Computed properties of YPd3N2I2 (Cc)

The starting structure is that of YPd3S4 (Pm-3n), with S replaced by equal parts of N and I in one ordered arrangement.

Structure relaxed by PBE in a DFT program. Also run on that structure: r2SCAN.

Computing times, on virtual CPUs of a shared Intel Xeon (Granite Rapids) server
Method | k-points | One run
PBE | 4×4×5 | 3.9 min on 2 CPUs
r2SCAN | 4×4×5 | 3.4 min on 1 CPU
One run is the wall time to compute the 16-atom cell from scratch, at fixed geometry with those k-points, plus any analysis of its bands, orbitals and charges, which differs between methods.

The density of states is a broadened average over interpolated bands, and can be 20% or more from the value at the Fermi level itself. The formation energy's elemental references include the I2 molecule.

Monoclinic, Cc (No. 9), with a = 11.098 Å, b = 11.555 Å, c = 5.927 Å, β = 101.6°
N 4a (0.1337, 0.5422, 0.217), 4a (0.0555, 0.3075, 0.273)
Y 4a (0.2322, 0.3934, 0.444)
Pd 4a (0.4815, 0.1565, 0.038), 4a (0.0581, 0.5931, 0.498), 4a (0.0031, 0.1446, 0.244)
I 4a (0.3002, 0.1351, 0.283), 4a (0.4858, 0.4105, 0.254)

Formation energy (eV/atom): PBE gives −0.181
Volume per atom (Å³): PBE gives 23.27
Density of states within 0.4 eV of E_F (states/eV per atom): PBE gives 0.40, r2SCAN gives 0.36

It has no band gap in PBE. The machine-learned potential SevenNet-l3i5 has no result, as it relaxes the crystal to another structure.